Relaxed structures from a DFT study of Mg on Si's site in SiO2 (P3221)

They can include metastable forms and reference structures, such as a clean host or a free molecule. Learned potentials proposed many of the starting structures, and made any amorphous part.

A periodic cell (MgO48Si23, charge -2), relaxed in r2SCAN:
72
Lattice="-4.9196 -8.521 0 -9.8392 0 0 0 0 -10.8317" pbc="T T T"
Si -13.399 -6.229 -10.812
Si -8.469 -6.243 -10.808
Si -6.133 -1.989 -10.761
O -11.912 -5.968 -10.264
O -9.508 -1.92 -10.282
O -7.016 -5.967 -10.161
O -4.651 -1.742 -10.165
O -9.469 -6.738 -9.669
O -2.189 -2.532 -9.735
O -4.564 -6.644 -9.623
O -7.117 -2.551 -9.625
Si -10.993 -6.675 -9.082
Si -6.011 -6.419 -8.958
Si -8.618 -2.395 -8.983
Si -3.613 -2.24 -9.035
O -11.525 -8.086 -8.705
O -9.146 -3.892 -8.556
O -6.527 -7.82 -8.354
O -4.119 -3.592 -8.33
O -3.452 -1.098 -7.918
O -10.957 -5.603 -7.837
O -6.02 -5.27 -7.821
O -8.795 -1.452 -7.759
Si -10.024 -4.41 -7.3
Mg -7.717 0 -7.222
Si -2.512 0.001 -7.222
Si -5.104 -4.111 -7.142
O -13.714 -7.068 -6.686
O -10.939 -3.249 -6.623
O -6.037 -2.918 -6.605
O -8.371 -7.421 -6.526
O -9.041 -4.928 -6.111
O -1.61 -0.7 -6.088
O -4.226 -4.628 -5.886
O -6.606 -0.433 -5.738
Si -3.7 -6.126 -5.461
Si -10.931 -2.101 -5.484
Si -8.533 -6.28 -5.407
Si -6.074 -1.845 -5.36
O -12.037 -5.974 -4.819
O -9.484 -1.876 -4.82
O -4.55 -1.784 -4.773
O -7.109 -5.989 -4.707
O -9.57 -6.78 -4.278
O -2.095 -2.555 -4.282
O -4.589 -6.604 -4.163
O -6.993 -2.551 -4.178
Si -11.053 -6.533 -3.682
Si -6.059 -6.448 -3.569
Si -8.48 -2.291 -3.63
Si -3.549 -2.279 -3.635
O -9.022 -3.66 -2.964
O -11.562 -7.869 -2.941
O -6.525 -7.86 -2.941
O -4.1 -3.611 -2.912
O -10.922 -5.418 -2.507
O -8.508 -1.131 -2.491
O -3.452 -1.129 -2.49
O -6.046 -5.336 -2.396
Si -9.984 -4.302 -1.841
Si -5.063 -4.219 -1.771
Si -7.58 0 -1.805
Si -2.538 0 -1.806
O -10.966 -3.184 -1.215
O -13.427 -7.388 -1.12
O -8.372 -7.391 -1.122
O -6.002 -3.102 -1.106
O -9.022 -4.912 -0.699
O -6.646 -0.653 -0.668
O -1.607 -0.661 -0.668
O -4.105 -4.861 -0.646
Si -10.979 -2.073 -0.042

A periodic cell (MgO48Si23, charge +2), relaxed in r2SCAN:
72
Lattice="-4.9196 -8.521 0 -9.8392 0 0 0 0 -10.8317" pbc="T T T"
Si -8.58 -6.554 -10.822
Si -5.992 -1.959 -10.82
Si -10.753 -1.972 -10.614
O -4.489 -1.78 -10.275
O -7.133 -6.311 -10.154
O -11.963 -5.73 -10.245
O -9.664 -6.86 -9.665
O -4.523 -6.723 -9.736
O -9.395 -1.537 -9.664
O -6.889 -2.526 -9.577
O -2.023 -2.43 -9.548
Si -5.998 -6.462 -9.079
Si -11.097 -6.429 -9.047
Si -3.515 -2.108 -9.028
Si -8.274 -2.445 -8.824
O -11.989 -7.693 -8.579
O -8.91 -3.834 -8.381
Mg -13.841 -8.223 -8.257
O -6.16 -7.847 -8.2
O -4.055 -3.37 -8.194
O -5.898 -5.236 -8.08
O -3.454 -0.812 -8.067
O -10.904 -5.398 -7.818
O -8.108 -1.474 -7.399
Si -7.408 -8.375 -7.223
Si -9.941 -4.268 -7.184
Si -4.981 -4.234 -7.218
O -6.884 -1.01 -6.772
O -8.286 -7.149 -6.674
O -10.747 -2.963 -6.694
O -13.504 -7.504 -6.481
O -6.08 -3.38 -6.42
O -4.045 -4.948 -6.128
O -1.735 -0.581 -6.014
O -9.088 -4.798 -5.93
Si -6.289 -2.069 -5.541
Si -13.43 -6.308 -5.393
Si -8.481 -6.186 -5.381
Si -1.305 -2.025 -5.439
O -11.964 -6.098 -4.765
O -4.916 -1.563 -4.846
O -7.039 -5.97 -4.703
O -2.545 -2.693 -4.667
O -7.389 -2.283 -4.432
O -9.937 -1.751 -4.424
O -9.489 -6.783 -4.266
O -4.602 -6.73 -4.191
Si -3.831 -2.254 -3.805
Si -10.929 -6.516 -3.583
Si -6.085 -6.539 -3.536
Si -8.695 -2.177 -3.507
O -4.462 -3.599 -3.171
O -11.402 -7.904 -2.906
O -6.594 -7.93 -2.928
O -8.948 -3.629 -2.867
O -3.381 -1.323 -2.563
O -10.897 -5.322 -2.473
O -8.457 -1.077 -2.352
O -6.04 -5.47 -2.328
Si -5.174 -4.198 -1.853
Si -12.389 -8.47 -1.761
Si -2.51 -0.199 -1.797
Si -9.841 -4.332 -1.729
O -13.269 -7.244 -1.189
O -6.082 -3.051 -1.173
O -8.493 -7.766 -1.04
O -8.906 -5.195 -0.76
O -10.474 -3.189 -0.783
O -4.144 -4.732 -0.713
O -1.454 -0.733 -0.666
O -6.609 -0.569 -0.528
Si -3.544 -6.083 -0.091

A periodic cell (MgO48Si23, charge +4), relaxed in r2SCAN:
72
Lattice="-4.9196 -8.521 0 -9.8392 0 0 0 0 -10.8317" pbc="T T T"
Si -8.645 -6.194 -10.756
O -9.649 -2.03 -10.379
O -12.174 -5.798 -10.26
O -7.245 -5.906 -10.056
O -7.2 -2.885 -9.99
O -4.856 -1.739 -10.032
Si -8.738 -3.257 -9.912
O -4.748 -6.736 -9.807
O -9.754 -6.703 -9.696
O -2.288 -2.442 -9.706
Si -11.246 -6.374 -9.101
Si -6.134 -6.514 -9.044
Si -3.725 -2.31 -9.037
O -6.671 -7.931 -8.47
O -9.116 -3.882 -8.508
O -11.714 -7.796 -8.444
O -4.169 -3.683 -8.36
O -5.998 -5.499 -7.799
O -11.122 -5.375 -7.839
O -3.658 -1.129 -7.848
Mg -10.185 -8.5 -7.481
Si -5.027 -4.381 -7.194
Si -10.042 -4.31 -7.25
Si -2.541 -0.045 -7.246
O -8.6 -7.527 -6.609
O -10.841 -3.079 -6.605
O -12.991 -7.614 -6.518
O -5.909 -3.251 -6.421
O -3.948 -5.08 -6.195
O -7.939 -0.363 -6.236
O -9.111 -4.996 -6.127
O -1.577 -0.599 -6.112
O -6.485 -0.616 -5.956
Si -8.526 -6.322 -5.444
Si -10.934 -1.987 -5.426
Si -13.297 -6.261 -5.273
Si -6.044 -2.169 -5.257
O -6.998 -6.156 -4.987
O -4.605 -1.661 -4.774
O -9.499 -1.781 -4.726
O -11.868 -6.063 -4.62
O -4.563 -6.865 -4.304
O -2.129 -2.402 -4.272
O -9.427 -6.823 -4.202
O -7.098 -2.545 -4.148
Si -6.057 -6.52 -3.718
Si -3.564 -2.147 -3.599
Si -10.846 -6.62 -3.467
Si -8.556 -2.251 -3.505
O -4.072 -3.579 -3.066
O -11.417 -8.002 -2.884
O -6.601 -7.811 -2.946
O -9.085 -3.613 -2.82
O -6.012 -5.26 -2.711
O -8.506 -1.095 -2.397
O -3.575 -1.022 -2.444
O -10.755 -5.55 -2.25
Si -5.114 -4.142 -1.971
Si -12.488 -8.473 -1.754
Si -7.579 -8.376 -1.801
Si -10.124 -4.179 -1.743
O -5.981 -2.892 -1.425
O -13.39 -7.224 -1.288
O -11.214 -3.11 -1.261
O -8.506 -7.169 -1.186
O -4.344 -4.774 -0.706
O -1.774 -0.515 -0.614
O -6.782 -0.569 -0.478
O -9.163 -4.56 -0.31
Si -3.769 -6.147 -0.109
Si -6.182 -2.015 -0.084
Si -1.342 -1.968 -0.09

A periodic cell (MgO48Si23, charge -1, atomic moments summing to 0.8 μB), relaxed in r2SCAN:
72
Lattice="-4.9196 -8.521 0 -9.8392 0 0 0 0 -10.8317" pbc="T T T"
Si -13.419 -6.234 -10.82
Si -8.465 -6.239 -10.82
Si -6.123 -1.992 -10.784
O -11.926 -6.006 -10.252
O -9.513 -1.908 -10.283
O -7.014 -5.968 -10.17
O -4.653 -1.735 -10.169
O -9.457 -6.736 -9.661
O -2.183 -2.53 -9.729
O -4.562 -6.657 -9.614
O -7.107 -2.549 -9.637
Si -10.966 -6.626 -9.083
Si -6.021 -6.43 -8.968
Si -8.611 -2.418 -9.027
Si -3.612 -2.236 -9.042
O -11.496 -8.061 -8.658
O -9.129 -3.885 -8.529
O -6.531 -7.828 -8.353
O -4.122 -3.595 -8.347
O -3.47 -1.099 -7.914
O -10.954 -5.584 -7.828
O -6.016 -5.288 -7.822
O -8.783 -1.442 -7.798
Si -10.019 -4.393 -7.273
Si -5.098 -4.126 -7.167
Mg -7.729 0 -7.219
Si -2.525 0.001 -7.222
O -13.7 -7.075 -6.651
O -10.937 -3.23 -6.621
O -6.033 -2.935 -6.615
O -8.389 -7.42 -6.529
O -9.045 -4.926 -6.093
O -1.612 -0.692 -6.089
O -4.209 -4.634 -5.91
O -6.575 -0.458 -5.783
Si -10.94 -2.089 -5.474
Si -8.533 -6.285 -5.4
Si -3.691 -6.103 -5.419
Si -6.045 -1.892 -5.359
O -12.027 -5.976 -4.807
O -9.48 -1.865 -4.831
O -4.537 -1.784 -4.779
O -7.104 -5.991 -4.713
O -9.572 -6.789 -4.273
O -2.093 -2.552 -4.272
O -4.595 -6.618 -4.164
O -7.006 -2.516 -4.192
Si -11.042 -6.531 -3.659
Si -6.071 -6.461 -3.565
Si -8.498 -2.287 -3.624
Si -3.545 -2.282 -3.622
O -11.572 -7.878 -2.951
O -6.539 -7.875 -2.95
O -9.02 -3.664 -2.967
O -4.109 -3.626 -2.934
O -10.921 -5.42 -2.487
O -8.516 -1.133 -2.486
O -3.467 -1.139 -2.476
O -6.042 -5.351 -2.393
Si -9.982 -4.294 -1.835
Si -5.062 -4.227 -1.778
Si -7.587 0 -1.805
Si -2.552 0 -1.805
O -10.963 -3.17 -1.22
O -13.436 -7.388 -1.126
O -8.388 -7.382 -1.135
O -6.001 -3.1 -1.127
O -9.033 -4.897 -0.677
O -6.656 -0.644 -0.656
O -1.62 -0.646 -0.659
O -4.102 -4.857 -0.643
Si -10.991 -2.061 -0.047

A periodic cell (MgO48Si23, charge +1, atomic moments summing to 0.8 μB), relaxed in r2SCAN:
72
Lattice="-4.9196 -8.521 0 -9.8392 0 0 0 0 -10.8317" pbc="T T T"
Si -8.587 -6.54 -10.818
Si -10.772 -1.978 -10.614
O -4.511 -1.783 -10.278
O -11.971 -5.684 -10.24
O -7.146 -6.305 -10.125
O -9.683 -6.861 -9.682
O -4.53 -6.72 -9.732
O -9.42 -1.55 -9.666
O -6.918 -2.54 -9.61
O -2.054 -2.445 -9.559
Si -5.999 -6.477 -9.063
Si -11.115 -6.429 -9.057
Si -3.545 -2.123 -9.028
Si -8.284 -2.442 -8.821
O -12.007 -7.687 -8.598
O -8.917 -3.838 -8.389
Mg -13.82 -8.234 -8.218
O -6.17 -7.876 -8.208
O -4.109 -3.371 -8.194
O -3.467 -0.828 -8.065
O -5.889 -5.28 -8.031
O -10.899 -5.414 -7.814
O -8.099 -1.489 -7.415
Si -7.414 -8.396 -7.225
Si -9.937 -4.289 -7.19
Si -4.988 -4.251 -7.176
O -6.788 -1.058 -6.852
O -8.288 -7.171 -6.67
O -10.747 -2.991 -6.682
O -13.55 -7.465 -6.485
O -6.1 -3.449 -6.351
O -3.996 -4.918 -6.112
O -1.743 -0.609 -6.021
O -9.068 -4.812 -5.941
Si -6.29 -2.068 -5.576
Si -13.418 -6.293 -5.378
Si -8.462 -6.197 -5.38
Si -1.303 -2.045 -5.433
O -4.905 -1.581 -4.868
O -11.935 -6.108 -4.781
O -7.013 -5.995 -4.72
O -2.538 -2.705 -4.65
O -7.381 -2.229 -4.442
O -9.939 -1.758 -4.423
O -9.461 -6.778 -4.249
O -4.571 -6.691 -4.154
Si -3.834 -2.257 -3.809
Si -10.915 -6.499 -3.593
Si -6.058 -6.532 -3.535
Si -8.68 -2.155 -3.516
O -4.455 -3.599 -3.159
O -11.387 -7.876 -2.888
O -6.571 -7.928 -2.925
O -8.912 -3.602 -2.854
O -3.39 -1.3 -2.58
O -10.872 -5.295 -2.492
O -8.462 -1.042 -2.367
O -6.08 -5.455 -2.328
Si -5.192 -4.202 -1.857
Si -12.388 -8.448 -1.762
Si -2.512 -0.183 -1.805
Si -9.819 -4.319 -1.733
O -13.269 -7.23 -1.177
O -6.09 -3.041 -1.192
O -8.484 -7.746 -1.044
O -8.894 -5.177 -0.754
O -10.478 -3.182 -0.794
O -4.175 -4.733 -0.704
O -1.473 -0.738 -0.665
O -6.613 -0.565 -0.539
Si -3.544 -6.07 -0.076
Si -6.011 -1.958 -0.002

A periodic cell (MgO48Si23, charge +1, atomic moments summing to 2.5 μB), relaxed in r2SCAN:
72
Lattice="-4.9196 -8.521 0 -9.8392 0 0 0 0 -10.8317" pbc="T T T"
Si -13.436 -6.251 -10.814
Si -6.091 -1.988 -10.829
O -9.525 -1.892 -10.286
O -11.932 -6.069 -10.242
O -6.99 -5.978 -10.196
O -4.647 -1.708 -10.176
O -9.434 -6.707 -9.655
O -7.08 -2.579 -9.676
O -2.179 -2.523 -9.716
O -4.539 -6.698 -9.572
Si -10.926 -6.582 -9.081
Si -8.585 -2.512 -9.131
Si -6.03 -6.458 -8.985
Si -3.618 -2.226 -9.045
O -11.474 -8.019 -8.57
O -9.092 -3.893 -8.477
O -6.534 -7.853 -8.359
O -4.146 -3.599 -8.388
O -8.828 -1.43 -7.936
O -3.491 -1.115 -7.89
O -10.973 -5.557 -7.82
O -6.007 -5.329 -7.817
Si -7.469 -8.518 -7.221
Si -10.03 -4.381 -7.229
Si -5.109 -4.134 -7.216
Mg -7.789 -0.002 -7.218
O -8.411 -7.4 -6.552
O -10.929 -3.185 -6.631
O -6.051 -2.962 -6.621
O -13.754 -7.088 -6.508
O -9.071 -4.916 -6.054
O -1.613 -0.66 -6.083
O -4.171 -4.624 -5.966
O -6.548 -0.499 -5.87
Si -10.949 -2.059 -5.461
Si -8.543 -6.29 -5.398
Si -6.006 -1.939 -5.358
Si -3.67 -6.004 -5.312
O -9.458 -1.823 -4.872
O -12.006 -5.946 -4.766
O -4.517 -1.81 -4.778
O -7.106 -5.991 -4.723
O -9.572 -6.812 -4.269
O -2.07 -2.541 -4.25
O -4.615 -6.639 -4.169
O -7.014 -2.454 -4.199
Si -11.014 -6.536 -3.612
Si -6.119 -6.481 -3.554
Si -8.519 -2.272 -3.629
Si -3.528 -2.298 -3.601
O -11.599 -7.896 -2.977
O -6.568 -7.9 -2.966
O -9.035 -3.663 -3.004
O -4.07 -3.675 -2.952
O -8.537 -1.138 -2.476
O -10.896 -5.442 -2.434
O -6.007 -5.371 -2.397
O -3.489 -1.167 -2.446
Si -9.957 -4.285 -1.833
Si -5.031 -4.237 -1.779
Si -7.605 -0.002 -1.805
Si -2.584 -0.002 -1.803
O -8.413 -7.364 -1.156
O -10.934 -3.153 -1.216
O -5.97 -3.08 -1.178
O -13.454 -7.384 -1.136
O -8.996 -4.854 -0.663
O -4.111 -4.859 -0.606
O -6.68 -0.63 -0.636
O -1.639 -0.62 -0.645
Si -1.192 -2.041 -0.058
Si -8.45 -6.226 -0.008

A periodic cell (MgO48Si23, charge +3, atomic moments summing to 0.9 μB), relaxed in r2SCAN:
72
Lattice="-4.9196 -8.521 0 -9.8392 0 0 0 0 -10.8317" pbc="T T T"
Si -8.608 -6.189 -10.778
O -9.647 -2.03 -10.369
O -12.149 -5.82 -10.259
O -7.206 -5.903 -10.079
O -4.849 -1.742 -10.066
O -7.199 -2.869 -9.979
Si -8.732 -3.256 -9.905
O -4.72 -6.732 -9.777
O -9.709 -6.701 -9.729
O -2.292 -2.425 -9.703
Si -11.207 -6.425 -9.125
Si -6.113 -6.495 -9.035
Si -3.736 -2.29 -9.045
O -11.629 -7.882 -8.528
O -9.125 -3.891 -8.512
O -6.665 -7.903 -8.449
O -4.17 -3.654 -8.345
O -3.674 -1.097 -7.868
O -11.084 -5.46 -7.831
O -6 -5.462 -7.803
Mg -10.206 -8.499 -7.392
Si -10.056 -4.345 -7.262
Si -5.038 -4.342 -7.176
Si -2.546 -0.038 -7.244
O -8.591 -7.521 -6.586
O -10.892 -3.128 -6.632
O -12.988 -7.52 -6.507
O -5.938 -3.203 -6.441
O -3.983 -5.033 -6.155
O -9.1 -4.985 -6.128
O -1.594 -0.642 -6.128
O -7.976 -0.279 -6.144
O -6.484 -0.574 -5.91
Si -8.528 -6.307 -5.429
Si -10.954 -2.037 -5.444
Si -13.303 -6.254 -5.282
Si -6.065 -2.124 -5.262
O -7.005 -6.14 -4.965
O -9.514 -1.855 -4.767
O -4.606 -1.683 -4.772
O -11.896 -5.994 -4.586
O -4.565 -6.845 -4.295
O -2.142 -2.436 -4.279
O -9.453 -6.804 -4.205
O -7.099 -2.548 -4.147
Si -6.048 -6.518 -3.705
Si -3.573 -2.177 -3.602
Si -10.874 -6.598 -3.467
Si -8.569 -2.258 -3.534
O -4.075 -3.606 -3.059
O -6.595 -7.834 -2.971
O -11.442 -7.985 -2.895
O -9.08 -3.616 -2.818
O -6.035 -5.282 -2.671
O -8.537 -1.084 -2.442
O -3.563 -1.045 -2.449
O -10.74 -5.557 -2.226
Si -5.114 -4.165 -1.958
Si -12.514 -8.478 -1.776
Si -7.567 -8.393 -1.822
Si -10.108 -4.181 -1.739
O -5.981 -2.914 -1.418
O -13.414 -7.24 -1.281
O -8.471 -7.168 -1.207
O -11.204 -3.119 -1.25
O -4.33 -4.785 -0.696
O -1.76 -0.521 -0.625
O -6.798 -0.585 -0.512
O -9.13 -4.552 -0.318
Si -3.747 -6.158 -0.099
Si -6.188 -2.014 -0.1
Si -1.338 -1.971 -0.088

A periodic cell (MgO48Si23, charge +3, net moment 1 μB), relaxed in HSE06:
72
Lattice="-4.9196 -8.521 0 -9.8392 0 0 0 0 -10.8317" pbc="T T T"
Si -8.612 -6.201 -10.78
O -9.669 -2.044 -10.377
O -12.169 -5.824 -10.241
O -7.231 -5.899 -10.059
O -4.88 -1.757 -10.062
O -7.227 -2.88 -9.987
Si -8.756 -3.275 -9.927
O -9.737 -6.726 -9.758
O -4.735 -6.726 -9.772
O -2.316 -2.405 -9.714
Si -11.201 -6.4 -9.13
Si -6.12 -6.475 -9.026
Si -3.753 -2.271 -9.046
O -11.635 -7.885 -8.517
O -9.141 -3.908 -8.527
O -6.66 -7.88 -8.437
O -4.152 -3.627 -8.318
O -3.687 -1.06 -7.886
O -11.059 -5.484 -7.817
O -5.999 -5.434 -7.81
Mg -10.209 -8.487 -7.323
Si -10.04 -4.349 -7.256
Si -5.022 -4.339 -7.165
Si -2.545 -0.03 -7.249
O -8.587 -7.524 -6.574
O -10.88 -3.137 -6.641
O -12.846 -7.504 -6.52
O -5.928 -3.211 -6.428
O -3.971 -5.057 -6.168
O -9.078 -4.983 -6.131
O -1.602 -0.66 -6.147
O -7.911 -0.269 -6.142
O -6.518 -0.608 -5.906
Si -10.961 -2.045 -5.455
Si -8.527 -6.306 -5.418
Si -13.28 -6.294 -5.318
Si -6.079 -2.141 -5.248
O -7.01 -6.146 -4.954
O -9.53 -1.867 -4.769
O -4.631 -1.685 -4.753
O -11.918 -5.962 -4.551
O -4.567 -6.884 -4.352
O -2.161 -2.433 -4.303
O -9.475 -6.788 -4.213
O -7.123 -2.562 -4.146
Si -6.02 -6.526 -3.723
Si -3.576 -2.164 -3.603
Si -10.889 -6.576 -3.46
Si -8.585 -2.247 -3.535
O -6.569 -7.83 -2.972
O -4.046 -3.585 -3.03
O -11.444 -7.963 -2.881
O -9.082 -3.6 -2.802
O -5.982 -5.289 -2.694
O -8.541 -1.066 -2.458
O -3.55 -1.02 -2.465
O -10.73 -5.549 -2.212
Si -5.092 -4.168 -1.958
Si -12.512 -8.481 -1.775
Si -7.546 -8.384 -1.833
Si -10.118 -4.165 -1.741
O -5.984 -2.939 -1.417
O -13.416 -7.257 -1.258
O -11.221 -3.115 -1.254
O -8.447 -7.158 -1.213
O -4.328 -4.794 -0.69
O -1.752 -0.515 -0.632
O -6.806 -0.61 -0.521
O -9.137 -4.558 -0.316
Si -3.761 -6.167 -0.093
Si -6.208 -2.041 -0.104
Si -1.353 -1.968 -0.093

A periodic cell (MgO48Si23, charge -2), relaxed in HSE06:
72
Lattice="-4.9196 -8.521 0 -9.8392 0 0 0 0 -10.8317" pbc="T T T"
Si -13.401 -6.237 -10.811
Si -8.474 -6.247 -10.811
Si -6.139 -1.995 -10.759
O -11.922 -5.962 -10.261
O -9.524 -1.922 -10.277
O -7.029 -5.971 -10.152
O -4.666 -1.742 -10.152
O -9.48 -6.732 -9.679
O -2.203 -2.529 -9.744
O -4.574 -6.644 -9.629
O -7.13 -2.55 -9.631
Si -10.999 -6.661 -9.086
Si -6.013 -6.41 -8.958
Si -8.626 -2.388 -8.985
Si -3.618 -2.233 -9.034
O -11.518 -8.067 -8.697
O -9.138 -3.886 -8.557
O -6.522 -7.805 -8.342
O -4.116 -3.577 -8.316
O -3.447 -1.085 -7.929
O -10.951 -5.587 -7.846
O -6.009 -5.263 -7.824
O -8.782 -1.444 -7.768
Si -10.012 -4.405 -7.306
Mg -7.705 0 -7.221
Si -2.504 0.001 -7.222
Si -5.092 -4.115 -7.136
O -13.702 -7.075 -6.678
O -10.928 -3.256 -6.621
O -6.032 -2.933 -6.597
O -8.366 -7.433 -6.517
O -9.039 -4.943 -6.123
O -1.606 -0.715 -6.098
O -4.221 -4.635 -5.883
O -6.599 -0.453 -5.744
Si -3.707 -6.134 -5.459
Si -10.933 -2.111 -5.485
Si -8.538 -6.288 -5.408
Si -6.079 -1.859 -5.356
O -12.05 -5.974 -4.812
O -9.494 -1.878 -4.814
O -4.561 -1.79 -4.764
O -7.123 -5.993 -4.697
O -9.585 -6.781 -4.29
O -2.108 -2.551 -4.291
O -4.605 -6.602 -4.168
O -7.002 -2.559 -4.181
Si -11.059 -6.527 -3.684
Si -6.066 -6.44 -3.566
Si -8.481 -2.282 -3.632
Si -3.554 -2.274 -3.631
O -9.017 -3.646 -2.958
O -11.556 -7.86 -2.935
O -6.522 -7.85 -2.933
O -4.096 -3.603 -2.902
O -10.913 -5.406 -2.522
O -8.499 -1.117 -2.503
O -3.447 -1.121 -2.496
O -6.04 -5.328 -2.398
Si -9.975 -4.299 -1.844
Si -5.055 -4.221 -1.767
Si -7.569 0 -1.805
Si -2.532 0 -1.805
O -10.961 -3.192 -1.216
O -13.417 -7.401 -1.11
O -8.367 -7.398 -1.116
O -5.992 -3.112 -1.092
O -9.02 -4.918 -0.707
O -6.641 -0.662 -0.673
O -1.605 -0.671 -0.675
O -4.1 -4.874 -0.65
Si -10.986 -2.081 -0.045

A periodic cell (MgO48Si23, charge -1, net moment 1 μB), relaxed in HSE06:
72
Lattice="-4.9196 -8.521 0 -9.8392 0 0 0 0 -10.8317" pbc="T T T"
Si -3.628 -6.272 -10.826
Si -6.119 -2.015 -10.785
O -9.515 -1.966 -10.331
O -11.981 -6.101 -10.204
O -4.66 -1.746 -10.153
O -7.045 -5.948 -10.142
O -2.192 -2.547 -9.752
O -9.484 -6.744 -9.687
O -7.112 -2.564 -9.654
O -4.613 -6.68 -9.634
Si -10.943 -6.548 -9.065
Si -8.618 -2.412 -9.044
Si -3.606 -2.247 -9.041
Si -6.043 -6.412 -8.947
O -11.476 -8.035 -8.561
O -9.122 -3.886 -8.535
O -6.548 -7.806 -8.335
O -4.094 -3.6 -8.329
O -8.793 -1.422 -7.861
O -3.46 -1.094 -7.932
O -10.934 -5.559 -7.809
O -6.005 -5.267 -7.816
Si -9.978 -4.367 -7.259
Si -7.451 -8.52 -7.216
Si -5.082 -4.114 -7.147
Mg -7.861 -0.035 -7.093
O -13.699 -7.009 -6.685
O -10.905 -3.22 -6.608
O -6.023 -2.922 -6.628
O -8.404 -7.427 -6.527
O -9.025 -4.926 -6.085
O -1.62 -0.691 -6.088
O -4.224 -4.601 -5.868
O -6.523 -0.44 -5.84
Si -10.941 -2.079 -5.463
Si -8.537 -6.295 -5.396
Si -3.708 -6.091 -5.439
Si -6.032 -1.858 -5.389
O -12.045 -5.979 -4.804
O -9.482 -1.838 -4.827
O -4.534 -1.779 -4.768
O -7.114 -6.013 -4.702
O -9.581 -6.789 -4.279
O -2.089 -2.542 -4.267
O -4.601 -6.615 -4.171
O -7.004 -2.493 -4.224
Si -11.052 -6.531 -3.673
Si -6.065 -6.464 -3.565
Si -8.482 -2.28 -3.639
Si -3.544 -2.277 -3.622
O -9.01 -3.655 -2.981
O -11.558 -7.873 -2.938
O -6.528 -7.875 -2.942
O -4.092 -3.624 -2.926
O -10.914 -5.417 -2.507
O -8.485 -1.139 -2.49
O -3.463 -1.137 -2.472
O -6.03 -5.355 -2.389
Si -9.98 -4.288 -1.862
Si -5.043 -4.236 -1.785
Si -7.565 -0.012 -1.802
Si -2.54 -0.006 -1.805
O -10.982 -3.184 -1.252
O -13.437 -7.416 -1.127
O -8.371 -7.387 -1.126
O -5.977 -3.107 -1.133
O -9.051 -4.909 -0.693
O -1.614 -0.661 -0.663
O -4.087 -4.88 -0.649
O -6.649 -0.649 -0.633
Si -10.995 -2.085 -0.07
Si -8.465 -6.236 -0.001

A periodic cell (MgO48Si23, charge +2), relaxed in HSE06:
72
Lattice="-4.9196 -8.521 0 -9.8392 0 0 0 0 -10.8317" pbc="T T T"
Si -8.761 -6.607 -10.715
Si -10.804 -1.963 -10.64
O -4.522 -1.781 -10.293
O -12.16 -5.758 -10.023
O -7.372 -6.333 -9.939
O -4.692 -6.826 -9.8
O -6.932 -2.606 -9.689
O -9.434 -1.564 -9.662
O -9.921 -6.944 -9.59
O -2.063 -2.397 -9.557
Si -6.099 -6.464 -9.037
Si -3.557 -2.082 -9.039
Si -8.268 -2.483 -8.869
Si -11.223 -6.32 -8.849
Mg -14.068 -8.41 -8.367
O -8.899 -3.856 -8.384
O -4.119 -3.32 -8.205
O -6.187 -7.84 -8.127
O -12.246 -7.463 -8.066
O -5.867 -5.233 -8.078
O -3.47 -0.804 -8.057
O -10.912 -5.291 -7.683
O -8.058 -1.497 -7.496
Si -7.455 -8.382 -7.174
Si -4.951 -4.24 -7.203
Si -9.866 -4.207 -7.117
O -13.115 -7.39 -6.886
O -6.756 -1.171 -6.934
O -8.363 -7.175 -6.649
O -10.633 -2.88 -6.647
O -3.878 -4.969 -6.264
O -6.003 -3.522 -6.25
O -1.723 -0.552 -5.984
O -9.005 -4.777 -5.896
Si -6.311 -2.109 -5.575
Si -13.246 -6.297 -5.54
Si -8.428 -6.184 -5.359
Si -1.305 -1.997 -5.393
O -11.838 -6.134 -4.83
O -6.937 -6.044 -4.804
O -4.988 -1.542 -4.823
O -2.606 -2.65 -4.742
O -4.519 -6.89 -4.522
O -7.488 -2.258 -4.533
O -10.018 -1.778 -4.29
O -9.39 -6.731 -4.186
Si -3.841 -2.179 -3.825
Si -5.922 -6.605 -3.69
Si -10.864 -6.482 -3.58
Si -8.691 -2.175 -3.483
O -4.332 -3.543 -3.135
O -6.502 -7.898 -2.929
O -11.351 -7.844 -2.874
O -8.857 -3.607 -2.759
O -3.376 -1.194 -2.636
O -5.819 -5.505 -2.517
O -10.893 -5.248 -2.524
O -8.41 -1.03 -2.39
Si -5.097 -4.219 -1.905
Si -12.343 -8.455 -1.766
Si -2.493 -0.117 -1.817
Si -9.841 -4.325 -1.704
O -13.222 -7.249 -1.151
O -6.057 -3.102 -1.243
O -8.49 -7.75 -0.984
O -10.515 -3.176 -0.793
O -4.174 -4.761 -0.678
O -1.464 -0.711 -0.682
O -9.064 -5.242 -0.648
O -6.598 -0.607 -0.547
Si -3.632 -6.123 -0.05
Si -5.997 -2.016 -0.056
